Relaxed structures: CsAgSnCl6

Films of CsAgSnCl6 with (11-20) faces were cut to different thicknesses. Each has the bulk's composition, and bare surfaces. The in-plane lattice was held at the bulk's, and all atoms relaxed.

The (11-20) surface of CsAgSnCl6 (P312), 6.8 Å film, relaxed in PBEsol:
18
Lattice="7.5659 0 0 0 11.7354 0 0 0 19.1643" pbc="T T F"
Cl 4.783 8.004 6.713
Cl 6.757 3.428 6.854
Cl 6.464 10.926 7.302
Ag 5.268 1.771 7.467
Cl 3.419 0.292 7.953
Sn 4.485 9.824 8.169
Cs 6.968 5.986 8.842
Cl 2.302 9.04 8.838
Cl 2.071 3.538 8.914
Cs 0.598 0.119 10.322
Cl 5.264 3.173 10.327
Cl 5.495 9.405 10.25
Sn 3.081 3.956 10.996
Cl 4.146 6.16 11.211
Ag 2.298 7.639 11.698
Cl 1.102 5.058 11.862
Cl 0.809 9.296 12.31
Cl 2.783 2.136 12.452

The (11-20) surface of CsAgSnCl6 (P312), 10.2 Å film, relaxed in PBEsol:
27
Lattice="7.5659 0 0 0 11.7354 0 0 0 22.5521" pbc="T T F"
Cl 5.511 3.748 6.025
Cl 5.483 8.301 6.649
Ag 5.514 1.705 7.128
Cl 3.344 11.589 7.273
Cs 7.541 5.573 7.693
Cl 6.637 11.38 7.835
Sn 4.684 9.877 8.18
Cl 2.728 8.602 8.825
Cl 4.726 2.115 9.785
Cl 4.699 5.628 9.854
Cl 1.693 3.764 9.987
Cl 5.546 9.546 10.391
Cs 0 0.92 11.276
Sn 3.783 3.814 11.276
Ag 3.783 7.639 11.276
Cl 2.02 9.546 12.161
Cl 5.873 3.764 12.565
Cl 2.867 5.628 12.698
Cl 2.84 2.115 12.767
Cl 4.838 8.602 13.727
Sn 2.882 9.877 14.372
Cl 0.929 11.38 14.717
Cs 0.024 5.573 14.859
Cl 4.222 11.589 15.279
Ag 2.052 1.705 15.424
Cl 2.083 8.301 15.903
Cl 2.055 3.748 16.527

The (11-20) surface of CsAgSnCl6 (P312), 10.2 Å film, relaxed in r2SCAN:
27
Lattice="7.6952 0 0 0 11.8466 0 0 0 22.5521" pbc="T T F"
Cl 5.673 3.909 6.082
Cl 5.483 8.365 6.635
Ag 5.621 1.792 7.121
Cl 3.339 11.665 7.271
Cs 0.133 5.772 7.68
Cl 6.668 11.448 7.753
Sn 4.706 9.97 8.142
Cl 2.757 8.669 8.805
Cl 4.783 2.077 9.811
Cl 4.78 5.598 9.839
Cl 1.763 3.765 9.981
Cl 5.58 9.66 10.348
Cs 0 0.865 11.276
Sn 3.848 3.806 11.276
Ag 3.848 7.65 11.276
Cl 2.115 9.66 12.204
Cl 5.933 3.765 12.572
Cl 2.912 2.077 12.742
Cl 2.916 5.598 12.713
Cl 4.939 8.669 13.747
Sn 2.989 9.97 14.41
Cl 1.028 11.448 14.799
Cs 7.562 5.772 14.872
Cl 4.356 11.665 15.281
Ag 2.074 1.792 15.431
Cl 2.212 8.365 15.917
Cl 2.022 3.909 16.47

The (11-20) surface of CsAgSnCl6 (P312), 13.6 Å film, relaxed in PBEsol:
36
Lattice="7.5659 0 0 0 11.7354 0 0 0 25.9399" pbc="T T F"
Cl 6.14 4.337 6.316
Cl 4.084 7.605 6.905
Cl 6.369 10.18 7.192
Cl 3.171 11.473 7.533
Cs 0.569 6.491 7.665
Ag 5.265 3.385 8.198
Sn 4.29 9.533 8.221
Cl 2.228 8.895 9.498
Cl 1.379 3.631 9.618
Cs 0.406 0.206 9.999
Cl 4.481 2.13 10.018
Cl 4.224 5.625 10.043
Cl 5.435 9.332 10.286
Sn 3.117 3.837 11.317
Ag 3.361 7.58 11.665
Cl 2.125 1.953 12.528
Cl 1.873 5.571 12.519
Cl 4.928 3.855 12.962
Cl 2.638 9.723 12.978
Cl 5.441 7.821 13.412
Cl 5.693 11.439 13.421
Ag 4.205 1.712 14.275
Sn 4.449 9.704 14.622
Cl 2.13 3.464 15.654
Cs 7.16 6.074 15.941
Cl 3.085 7.998 15.922
Cl 3.341 11.493 15.896
Cl 6.187 9.498 16.322
Cl 5.338 3.027 16.442
Sn 3.276 3.666 17.719
Ag 2.301 9.252 17.742
Cs 6.997 0.623 18.275
Cl 4.394 5.605 18.407
Cl 1.197 4.313 18.748
Cl 3.482 1.738 19.035
Cl 1.426 10.205 19.624
